TaAg2Cu (P4/mmm)

TaAg2Cu was derived from TaAu2Cu (P4/mmm) by replacing Au by Ag.

How was it computed?
r2SCAN: meta-GGA DFT (VASP), gave the structure
HSE06: hybrid DFT (VASP), at the r2SCAN geometry
PBEsol: plane-wave DFT (VASP), relaxed for itself
PET-OMat-S: machine-learned potential, relaxed for itself

Computing times, on virtual CPUs of a shared Intel Xeon server
Method | k-points | One run
r2SCAN (VASP) | 13×13×5 | not given
r2SCAN (GPAW) | 13×13×5 | 2.3 min on 2 CPUs
PBEsol (VASP) | 13×13×5 | not given
LAK (VASP) | 13×13×5 | not given
mBEEF (VASP) | 13×13×5 | not given
HSE06 (VASP) | 10×10×4 | not given
PET-OMat-S | n/a | under 1 s on 1 CPU
One run is the wall time to compute the 4-atom cell from scratch, at fixed geometry with those k-points, plus any analysis of its bands, orbitals and charges, which differs between methods. HSE06 (VASP) takes its exact exchange from every second k-point along each axis.

The Fermi velocity is from interpolated bands, which at times puts it 10 to 20% too low. HSE06 tends to make a metal's bands too wide and its moments too large, so a GGA is often nearer to measurement. The density of states is a broadened average over interpolated bands, and can be 20% or more from the value at the Fermi level itself.

Where are the atoms?
The crystal is tetragonal, P4/mmm (No. 123), with a = 2.801 Å, c = 8.083 Å. Its sites are Cu 1b (0, 0, 1/2); Ta 1a (0, 0, 0); Ag 2h (1/2, 1/2, 0.273).

What is known of its stability?
At 0 K, PET-OMat-S finds no imaginary vibration in a supercell of 64 atoms. In r2SCAN it is unstable against its elements.

What does the calculation predict?
Property | r2SCAN | HSE06 | PBEsol | PET-OMat-S
Formation energy (eV/atom) | 0.261 | n/a | 0.210 | 0.223
Volume per atom (Å³) | 15.86 | n/a | 15.45 | 16.24
Bulk modulus (GPa) | n/a | n/a | n/a | 123
Density of states at E_F (states/eV per atom) | 0.52 | 0.40 | 0.54 | n/a
Mean Fermi velocity (10⁵ m/s) | 5.6 | 7.4 | 5.5 | n/a

It has no band gap in r2SCAN. It has none in HSE06 either. The hybrid M06-SX in the program VASP has no result, as it failed a test of convergence. The force field EAM has no result, as it relaxes the crystal to another structure.